Ni4Bi3PTe4 (P3m1)

This crystal was built from NiSbTe (P3m1) by replacing Sb by P, then replacing 75% of the P by Bi in an ordered pattern.

Method
r2SCAN+rVV10: meta-GGA DFT (our DFT code), gave the structure
rVV10: plane-wave DFT (our DFT code), relaxed for itself
revTPSS: meta-GGA DFT (VASP), at the r2SCAN+rVV10 geometry

Computing times, on virtual CPUs of a shared AMD EPYC server
Method | k-points | One run
r2SCAN+rVV10 (our DFT code) | 6×5×5 | 61 s on 2 CPUs
rVV10 (our DFT code) | 6×5×5 | 78 s on 1 CPU
revTPSS (VASP) | 6×5×5 | not given
PBEsol+DMFT (w2dynamics) | 6×6×6 | not given
One run is the wall time to compute the 12-atom cell from scratch, at fixed geometry with those k-points, plus any analysis of its bands, orbitals and charges, which differs between methods. DMFT's k-points and times are for primitive cells, which can have fewer atoms, and one run covers its bands and all the iterations of its loop.

The properties listed below are for a state with no moment on Ni. The formation energy's elemental references include orthorhombic P. The density of states is a broadened average over interpolated bands, and can be 20% or more from the value at the Fermi level itself.

Properties
Property | Method and value
Formation energy (eV/atom) | r2SCAN+rVV10 gives −0.152, rVV10 gives −0.107
Volume per atom (Å³) | r2SCAN+rVV10 gives 22.77, rVV10 gives 24.08
Bulk modulus (GPa) | rVV10 gives 46
Density of states within 0.4 eV of E_F (states/eV per atom) | r2SCAN+rVV10 gives 0.42, rVV10 gives 0.52, revTPSS gives 0.46
Shear modulus (GPa) | rVV10 gives 17

It has no band gap in r2SCAN+rVV10, and the states at the Fermi level are mainly Te p, Ni d and Bi p. Dynamical mean-field theory (PBEsol+DMFT in w2dynamics; U = 8.5 eV and J = 0.93 eV on Ni d; a static U of 2 eV on P p and 2 eV on Te p) describes the paramagnet at 600 K. Such results depend on U and J, and some true Mott insulators stay metals. The paramagnet is a Fermi liquid. It has a mass enhancement of 1.1 and no large unscreened d moment.

Stability
At 0 K, r2SCAN+rVV10 finds no imaginary vibration at the zone centre. Its r2SCAN+rVV10 energy of mixing from NiPTe and NiBiTe in the P3m1 structure is +4 meV/atom.

Structure
The crystal is trigonal (P3m1). Its primitive cell in POSCAR format:
Ni4Bi3PTe4
1.0
0 0 -5.3425
3.8422 -6.6549 0
-3.8422 -6.6549 0
Ni Bi P Te
4 3 1 4
Direct
0.009 0 0
0.9975 0.0223 0.4889
0.9975 0.4889 0.0223
0.9975 0.4889 0.4889
0.7386 0.8351 0.8351
0.7386 0.8351 0.3298
0.7386 0.3298 0.8351
0.8353 0.3333 0.3333
0.2405 0.1648 0.6704
0.2405 0.1648 0.1648
0.1975 0.6667 0.6667
0.2405 0.6704 0.1648